Crystal record: AgPbCr2F9 (C2/c)

The starting structure is that of NaPbFe2F9 (C2/c), with Fe replaced by Cr, and Na replaced by Ag.

Method
VASP relaxed the atoms and the lattice in PBE+U, with PBE PAW potentials (F, Cr_pv, Ag, Pb_d), a 520 eV cutoff, Gaussian smearing of 0.05 eV, U = 3.7 eV on Cr d and 4×4×3 k-points along the computed cell's own vectors. r2SCAN was run once at that geometry, with no U, from the same starting spins. Its potential for Cr has the 3p shell in the core. The spins are collinear and spin–orbit coupling is left out, so no moment has an orbital part. An atom's moment is the part within a sphere round it, so the atoms' moments needn't add up to the cell's. In a test, such moments on V to Ni lay typically 0.2 to 0.4 μB from measured ordered moments. In a test, a search of spin orders like the one below ended with antiparallel spins for three in four known antiferromagnets, and with parallel ones for seven in eight ferromagnets.

Computing times, on virtual CPUs of a shared server
Method | k-points | Work | Runs | Total CPU time
PBE+U (VASP) | 4×4×3 | 1 cell of 26 atoms, relaxed | 6 | 6.4 h
r2SCAN (VASP) | 4×4×3 | 1 cell of 26 atoms, fixed geometry | 1 | 3.1 h
A total includes any relaxation, mostly from another method's geometry, and further runs for band edges, spin states, other properties or references, whose cells and meshes can differ.

The PBE+U formation energy is against the pure elements, each relaxed by the same method but with no U on Cr. It includes the fitted corrections of Wang et al. (2021) that the Materials Project uses: −0.462 eV for each F and −1.999 eV for each Cr. In a test on known compounds, such values lay typically 0.05 eV per atom from measured enthalpies, and over 0.18 in one case of ten. It doesn't show whether the crystal is stable against other compounds.

Structure
The crystal is monoclinic (C2/c). Its 26-atom cell in JSON:
{"lattice_angstrom": [[3.7986, -6.259, -0.0367], [3.7986, 6.259, -0.0367], [-0.5383, 0.0, 7.7186]], "species": ["F", "F", "F", "F", "F", "F", "F", "F", "F", "F", "F", "F", "F", "F", "F", "F", "F", "F", "Cr", "Cr", "Cr", "Cr", "Ag", "Ag", "Pb", "Pb"], "fractional": [[0.9027, 0.2016, 0.4531], [0.0973, 0.7984, 0.5469], [0.7984, 0.0973, 0.0469], [0.2016, 0.9027, 0.9531], [0.029, 0.971, 0.25], [0.971, 0.029, 0.75], [0.8855, 0.5152, 0.2738], [0.1145, 0.4848, 0.7262], [0.4848, 0.1145, 0.2262], [0.5152, 0.8855, 0.7738], [0.2713, 0.566, 0.4193], [0.7287, 0.434, 0.5807], [0.434, 0.7287, 0.0807], [0.566, 0.2713, 0.9193], [0.7886, 0.7142, 0.972], [0.2114, 0.2858, 0.028], [0.2858, 0.2114, 0.528], [0.7142, 0.7886, 0.472], [0.0, 0.0, 0.5], [0.0, 0.0, 0.0], [0.0, 0.5, 0.5], [0.5, 0.0, 0.0], [0.0, 0.5, 0.0], [0.5, 0.0, 0.5], [0.5181, 0.4819, 0.25], [0.4819, 0.5181, 0.75]]}

Spin moments in μB, in the same order of atoms:
PBE+U: 0.00 0.00 0.00 0.00 0.00 0.00 0.00 0.00 0.00 0.00 0.00 0.00 0.00 0.00 0.00 0.00 0.00 0.00 2.91 −2.91 2.92 −2.92 0.00 0.00 0.00 0.00
r2SCAN: 0.01 0.01 −0.01 −0.01 0.00 0.00 0.01 0.01 −0.01 −0.01 0.01 0.01 −0.01 −0.01 −0.01 −0.01 0.01 0.01 2.87 −2.87 2.87 −2.87 0.00 0.00 0.00 0.00

Results
Net spin moment of the 26-atom cell: PBE+U gives 0.00 μB, r2SCAN gives 0.00 μB
Formation energy: PBE+U gives −2.699 eV/atom
Volume: PBE+U gives 14.11 Å³ per atom

In PBE+U the state given has antiparallel spins that cancel, and a gap at the computed k-points. Its spins started with sizes of 4 μB on Cr. The crystal was first relaxed from a start with parallel spins, and two other patterns of signs were then tried at that geometry. The lower lay 4 meV per atom of Cr below the first state, so it was relaxed in its turn and is the one given. The first had parallel spins, with a net moment of 12.00 μB for this cell. So small a difference leaves the true order open. The relaxation kept the symmetry of the atoms and their starting spins. Any distortions of under 0.02 Å were then averaged out.